Trigonal NbCr4Mo2 from first principles

This crystal was modelled from VMo6 (R-3m) by replacing 66.7% of the Mo by Cr in an ordered pattern, then replacing V by Nb.

How was it computed?
Structure relaxed by r2SCAN in the program VASP. Relaxed separately: PBEsol (VASP) and the machine-learned potential MACE-MPA-0.

Computing times, on virtual CPUs of a shared Intel Xeon server
Method | k-points | One run
r2SCAN (VASP) | 10×10×10 | not given
r2SCAN (GPAW) | 10×10×10 | 12 min on 8 CPUs
PBEsol (VASP) | 10×10×10 | not given
LAK (VASP) | 10×10×10 | not given
MACE-MPA-0 | n/a | under 1 s on 1 CPU
One run is the wall time to compute the 7-atom cell from scratch, at fixed geometry with those k-points, plus any analysis of its bands, orbitals and charges, which differs between methods.

The properties listed below are for a state with no moment on Cr. The density of states is a broadened average over interpolated bands, and can be 20% or more from the value at the Fermi level itself.

Where are the atoms?
The crystal is trigonal (R-3m). Its primitive cell in POSCAR format:
NbCr4Mo2
1.0
-4.2528 0 0
2.1264 -3.683 0
2.1264 1.2277 6.0581
Nb Cr Mo
1 4 2
Direct
0 0 0
0.2934 0.1467 0.44
0.7066 0.8533 0.56
0.5645 0.2822 0.8467
0.4355 0.7178 0.1533
0.8572 0.4286 0.2857
0.1428 0.5714 0.7143

What is known of its stability?
At 0 K, MACE-MPA-0 finds no imaginary vibration in a supercell of 56 atoms. In r2SCAN it is unstable against its elements.

What does the calculation predict?
Formation energy (eV/atom): r2SCAN gives 0.228, PBEsol gives 0.068, MACE-MPA-0 gives 0.067
Volume per atom (Å³): r2SCAN gives 13.56, PBEsol gives 13.31, MACE-MPA-0 gives 13.96
Bulk modulus (GPa): MACE-MPA-0 gives 263
Density of states at E_F (states/eV per atom): r2SCAN gives 0.59, PBEsol gives 0.64

It has no band gap in r2SCAN, and the states at the Fermi level are mainly Cr d.